KScTi2O6 (I-42m)

This crystal was built from KLaTi2O6 (I-42m; itself made from SrTiO3 by substitution) by replacing La by Sc.

Structure relaxed by PBEsol in the program Quantum ESPRESSO. Also run on that structure: r2SCAN (VASP). Relaxed separately: the machine-learned potential MACE-MPA-0+D3(BJ).

Computing times, on virtual CPUs of a shared server
Method | k-points | One run
PBEsol (Quantum ESPRESSO) | 7×7×7 | 3.6 min on 8 CPUs
r2SCAN (VASP) | 7×7×7 | not given
MACE-MPA-0+D3(BJ) | n/a | under 1 s on 1 CPU
One run is the wall time to compute the 10-atom cell from scratch, at fixed geometry with those k-points, plus any analysis of its bands, orbitals and charges, which differs between methods.

A machine-learned potential finds that this structure, once disturbed, distorts and gains at least 56 meV per atom.

Property | Method and value
Band gap (eV) | PBEsol gives 2.09, r2SCAN gives 2.47
Formation energy (eV/atom) | PBEsol gives −2.979, MACE-MPA-0+D3(BJ) gives −3.079
Volume per atom (Å³) | PBEsol gives 10.83, MACE-MPA-0+D3(BJ) gives 10.98
Harmonic-mean electron mass (m_e) | r2SCAN gives 1.337
Harmonic-mean hole mass (m_e) | r2SCAN gives 1.08
Highest TO phonon at Γ (cm⁻¹) | MACE-MPA-0+D3(BJ) gives 798

In PBEsol the gap is direct; the valence edge is mainly O p; the conduction edge is mainly Ti d.

At 0 K, local-orbital PBE in the program CP2K finds it unstable, with imaginary vibration at the zone centre (down to 198i cm⁻¹).

The crystal is tetragonal (I-42m). Its primitive cell in fractional coordinates:
a, b, c = 5.39, 5.39, 5.39 Å; α, β, γ = 121.38°, 121.38°, 87.63°
O 0.5325 0.5325 0.6402
O 0.1077 0.4675 0
O 0.4675 0.1077 0
O 0.8923 0.8923 0.3598
O 0.5 0 0.5
O 0 0.5 0.5
K 0 0 0
Ti 0.75 0.25 0.5
Ti 0.25 0.75 0.5
Sc 0.5 0.5 0

Sc has 8 O at 2.13 to 2.64 Å.